Relaxed structures: LaTaSe4

Hydrostatic pressure was applied to LaTaSe4. The atoms and the lattice relaxed at each pressure.

LaTaSe4 (Cmc21), unstable to distortion according to a learned potential, relaxed in PBE (VASP):
{"group": "Cmc2_1", "cell": {"a": 5.054, "b": 17.809, "c": 7.141}, "sites": [["La", "4a", 0, 0.1587, 0.1367], ["Se", "4a", 0, 0.0872, 0.7462], ["Se", "4a", 0, 0.285, 0.4357], ["Se", "4a", 0, 0.3373, 0.9292], ["Se", "4a", 0, 0.4609, 0.5917], ["Ta", "4a", 0, 0.404, 0.2271]]}

LaTaSe4 (Cmc21), at 0.5 GPa, relaxed in r2SCAN (VASP):
{"group": "Cmc2_1", "cell": {"a": 5.034, "b": 17.689, "c": 7.108}, "sites": [["La", "4a", 0, 0.1565, 0.1411], ["Se", "4a", 0, 0.087, 0.7469], ["Se", "4a", 0, 0.2859, 0.4358], ["Se", "4a", 0, 0.3365, 0.9294], ["Se", "4a", 0, 0.4616, 0.5903], ["Ta", "4a", 0, 0.4037, 0.223]]}

LaTaSe4 (Cmc21), at 0.5 GPa, relaxed in PBE (VASP):
{"group": "Cmc2_1", "cell": {"a": 5.055, "b": 17.693, "c": 7.098}, "sites": [["La", "4a", 0, 0.1577, 0.1376], ["Se", "4a", 0, 0.087, 0.7432], ["Se", "4a", 0, 0.2841, 0.4374], ["Se", "4a", 0, 0.3362, 0.9283], ["Se", "4a", 0, 0.4607, 0.5917], ["Ta", "4a", 0, 0.4033, 0.2285]]}

LaTaSe4 (Cmc21), at 1 GPa, relaxed in r2SCAN (VASP):
{"group": "Cmc2_1", "cell": {"a": 5.036, "b": 17.581, "c": 7.07}, "sites": [["La", "4a", 0, 0.1557, 0.1418], ["Se", "4a", 0, 0.0866, 0.7444], ["Se", "4a", 0, 0.2852, 0.4372], ["Se", "4a", 0, 0.3355, 0.9287], ["Se", "4a", 0, 0.4614, 0.5903], ["Ta", "4a", 0, 0.403, 0.2243]]}

LaTaSe4 (Cmc21), at 1 GPa, relaxed in PBE (VASP):
{"group": "Cmc2_1", "cell": {"a": 5.058, "b": 17.575, "c": 7.057}, "sites": [["La", "4a", 0, 0.1568, 0.1385], ["Se", "4a", 0, 0.0869, 0.7402], ["Se", "4a", 0, 0.2833, 0.4391], ["Se", "4a", 0, 0.335, 0.9274], ["Se", "4a", 0, 0.4606, 0.5916], ["Ta", "4a", 0, 0.4025, 0.2298]]}

LaTaSe4 (Cmc21), at 1.5 GPa, relaxed in r2SCAN (VASP):
{"group": "Cmc2_1", "cell": {"a": 5.039, "b": 17.47, "c": 7.029}, "sites": [["La", "4a", 0, 0.154, 0.1432], ["Se", "4a", 0, 0.0858, 0.7417], ["Se", "4a", 0, 0.2844, 0.4385], ["Se", "4a", 0, 0.3344, 0.9279], ["Se", "4a", 0, 0.4612, 0.59], ["Ta", "4a", 0, 0.4021, 0.2253]]}

LaTaSe4 (Cmc21), at 1.5 GPa, relaxed in PBE (VASP):
{"group": "Cmc2_1", "cell": {"a": 5.061, "b": 17.458, "c": 7.018}, "sites": [["La", "4a", 0, 0.1557, 0.1393], ["Se", "4a", 0, 0.0868, 0.7375], ["Se", "4a", 0, 0.2824, 0.4408], ["Se", "4a", 0, 0.3338, 0.9265], ["Se", "4a", 0, 0.4605, 0.5916], ["Ta", "4a", 0, 0.4017, 0.2309]]}
